Relaxed structures: Ti3ZrNb2N6

Hydrostatic pressure was applied to Ti3ZrNb2N6. The atoms and the lattice relaxed at each pressure.

Ti3ZrNb2N6 (P3m1), unstable to distortion according to a learned potential, relaxed in PBE (Quantum ESPRESSO):
{"group": "P3m1", "cell": {"a": 3.079, "c": 15.243}, "sites": [["N", "1a", 0, 0, 0.2518], ["N", "1a", 0, 0, 0.7543], ["N", "1b", "1/3", "2/3", 0.4083], ["N", "1b", "1/3", "2/3", 0.9103], ["N", "1c", "2/3", "1/3", 0.0943], ["N", "1c", "2/3", "1/3", 0.5813], ["Nb", "1a", 0, 0, 0.4935], ["Nb", "1b", "1/3", "2/3", 0.6694], ["Ti", "1b", "1/3", "2/3", 0.1711], ["Ti", "1c", "2/3", "1/3", 0.3319], ["Ti", "1c", "2/3", "1/3", 0.8309], ["Zr", "1a", 0, 0, 0.0029]]}

Ti3ZrNb2N6 (P3m1), at 4 GPa, relaxed in r2SCAN (VASP):
{"group": "P3m1", "cell": {"a": 3.057, "c": 15.155}, "sites": [["N", "1a", 0, 0, 0.2517], ["N", "1a", 0, 0, 0.7547], ["N", "1b", "1/3", "2/3", 0.4079], ["N", "1b", "1/3", "2/3", 0.9105], ["N", "1c", "2/3", "1/3", 0.0943], ["N", "1c", "2/3", "1/3", 0.5814], ["Nb", "1a", 0, 0, 0.4932], ["Nb", "1b", "1/3", "2/3", 0.6696], ["Ti", "1b", "1/3", "2/3", 0.1709], ["Ti", "1c", "2/3", "1/3", 0.3321], ["Ti", "1c", "2/3", "1/3", 0.8308], ["Zr", "1a", 0, 0, 0.0029]]}

Ti3ZrNb2N6 (P3m1), at 4 GPa, relaxed in PBE (Quantum ESPRESSO):
{"group": "P3m1", "cell": {"a": 3.064, "c": 15.181}, "sites": [["N", "1a", 0, 0, 0.2518], ["N", "1a", 0, 0, 0.7545], ["N", "1b", "1/3", "2/3", 0.4081], ["N", "1b", "1/3", "2/3", 0.9102], ["N", "1c", "2/3", "1/3", 0.0945], ["N", "1c", "2/3", "1/3", 0.5813], ["Nb", "1a", 0, 0, 0.4934], ["Nb", "1b", "1/3", "2/3", 0.6694], ["Ti", "1b", "1/3", "2/3", 0.1712], ["Ti", "1c", "2/3", "1/3", 0.3317], ["Ti", "1c", "2/3", "1/3", 0.8311], ["Zr", "1a", 0, 0, 0.0029]]}

Ti3ZrNb2N6 (P3m1), at 8 GPa, relaxed in r2SCAN (VASP):
{"group": "P3m1", "cell": {"a": 3.043, "c": 15.099}, "sites": [["N", "1a", 0, 0, 0.2517], ["N", "1a", 0, 0, 0.7549], ["N", "1b", "1/3", "2/3", 0.4077], ["N", "1b", "1/3", "2/3", 0.9104], ["N", "1c", "2/3", "1/3", 0.0945], ["N", "1c", "2/3", "1/3", 0.5813], ["Nb", "1a", 0, 0, 0.4932], ["Nb", "1b", "1/3", "2/3", 0.6696], ["Ti", "1b", "1/3", "2/3", 0.1709], ["Ti", "1c", "2/3", "1/3", 0.3319], ["Ti", "1c", "2/3", "1/3", 0.831], ["Zr", "1a", 0, 0, 0.003]]}

Ti3ZrNb2N6 (P3m1), at 8 GPa, relaxed in PBE (Quantum ESPRESSO):
{"group": "P3m1", "cell": {"a": 3.05, "c": 15.12}, "sites": [["N", "1a", 0, 0, 0.2517], ["N", "1a", 0, 0, 0.7547], ["N", "1b", "1/3", "2/3", 0.4078], ["N", "1b", "1/3", "2/3", 0.9101], ["N", "1c", "2/3", "1/3", 0.0947], ["N", "1c", "2/3", "1/3", 0.5813], ["Nb", "1a", 0, 0, 0.4933], ["Nb", "1b", "1/3", "2/3", 0.6694], ["Ti", "1b", "1/3", "2/3", 0.1712], ["Ti", "1c", "2/3", "1/3", 0.3316], ["Ti", "1c", "2/3", "1/3", 0.8312], ["Zr", "1a", 0, 0, 0.0029]]}

Ti3ZrNb2N6 (P3m1), at 12 GPa, relaxed in r2SCAN (VASP):
{"group": "P3m1", "cell": {"a": 3.03, "c": 15.046}, "sites": [["N", "1a", 0, 0, 0.2516], ["N", "1a", 0, 0, 0.755], ["N", "1b", "1/3", "2/3", 0.4075], ["N", "1b", "1/3", "2/3", 0.9103], ["N", "1c", "2/3", "1/3", 0.0946], ["N", "1c", "2/3", "1/3", 0.5813], ["Nb", "1a", 0, 0, 0.4931], ["Nb", "1b", "1/3", "2/3", 0.6696], ["Ti", "1b", "1/3", "2/3", 0.171], ["Ti", "1c", "2/3", "1/3", 0.3318], ["Ti", "1c", "2/3", "1/3", 0.8311], ["Zr", "1a", 0, 0, 0.003]]}

Ti3ZrNb2N6 (P3m1), at 12 GPa, relaxed in PBE (Quantum ESPRESSO):
{"group": "P3m1", "cell": {"a": 3.037, "c": 15.063}, "sites": [["N", "1a", 0, 0, 0.2517], ["N", "1a", 0, 0, 0.7548], ["N", "1b", "1/3", "2/3", 0.4076], ["N", "1b", "1/3", "2/3", 0.91], ["N", "1c", "2/3", "1/3", 0.0949], ["N", "1c", "2/3", "1/3", 0.5812], ["Nb", "1a", 0, 0, 0.4933], ["Nb", "1b", "1/3", "2/3", 0.6694], ["Ti", "1b", "1/3", "2/3", 0.1713], ["Ti", "1c", "2/3", "1/3", 0.3315], ["Ti", "1c", "2/3", "1/3", 0.8314], ["Zr", "1a", 0, 0, 0.003]]}
